Computed properties of MoRhCu (Imm2)

The starting structure is a calculated one from the Alexandria database (agm003159458).

Structure relaxed by PBEsol in our DFT code. Relaxed separately: the hybrid HSE06 (our DFT code).

Computing times, on virtual CPUs of a shared AMD EPYC server
Method | k-points | One run
PBEsol (our DFT code) | 14×14×14 | 74 s on 1 CPU
r2SCAN (our DFT code) | 14×14×14 | 1.8 min on 1 CPU
r2SCAN-L (VASP) | 14×14×14 | not given
HSEsol (our DFT code) | 11×11×11 | 36 s on 6 CPUs
HSE06 (our DFT code) | 11×11×11 | 38 s on 6 CPUs
RPA@r2SCAN (VASP) | n/a | not given
One run is the wall time to compute the 3-atom cell from scratch, at fixed geometry with those k-points, plus any analysis of its bands, orbitals and charges, which differs between methods. The RPA's time for a cell covers about twenty starts of its program, on the primitive cell and several k-meshes, which count as one run.

The plasma energy is the unscreened one, from the bands' slopes on the Fermi surface, which was sampled on a fine grid of its own, and not on the k-mesh. It is not the plasmon's energy, which is shifted by transitions between bands. Among metals that have been measured, Drude fits to optical data mostly come within 10% of such values for simple and noble metals. They are up to about 40% lower for transition metals and their compounds, and lower still for strongly correlated ones. The mean over directions is a root mean square. The product ρλ of resistivity and mean free path follows from the Fermi surface alone, which was sampled on a fine grid of its own, and not on the k-mesh. It assumes one mean free path λ for all electrons, and gives neither ρ nor λ by itself. The smaller it is, the less resistivity a thin film's or wire's surfaces add. As a guide to real films it is rough: among metals that have been measured, fits to resistivity against thickness match it for some, and are larger for most, at times tenfold. The mean over directions is a harmonic one. HSE06 tends to make a metal's bands too wide and its moments too large, so a GGA is often nearer to measurement.

The crystal is orthorhombic (Imm2). Its primitive cell in POSCAR format:
MoRhCu
1.0
-2.7077 0 0
0 3.7571 0
1.3538 -1.8786 -3.9429
Cu Mo Rh
1 1 1
Direct
0.3337 0.3337 0.6675
0.0002 0.0002 0.0005
0.6686 0.6686 0.3373

At 0 K, PBEsol finds an imaginary vibration in a supercell of 648 atoms, which may only come from too few k-points, though HSE06 finds no imaginary vibration at the zone centre. The RPA's numerical error is about 5 meV per atom in a crystal with a clear gap and 15 in one without, or at times three times that, so it doesn't resolve smaller differences. In RPA@r2SCAN (VASP), at the PBEsol geometry and so with some strain energy, this crystal's formation energy from the elements is −0.027 eV/atom.

Property | PBEsol | HSE06
Formation energy (eV/atom) | −0.056 | −0.031
Volume per atom (Å³) | 13.37 | 13.47
Drude plasma energy (mean over directions), in eV | 5.37 | n/a
Resistivity times mean free path, ρλ (mean over directions), in 10⁻¹⁶ Ω m² | 8.87 | n/a

It has no band gap in PBEsol, and the states at the Fermi level are mainly Mo d and Rh d. It has none in HSEsol or HSE06 either.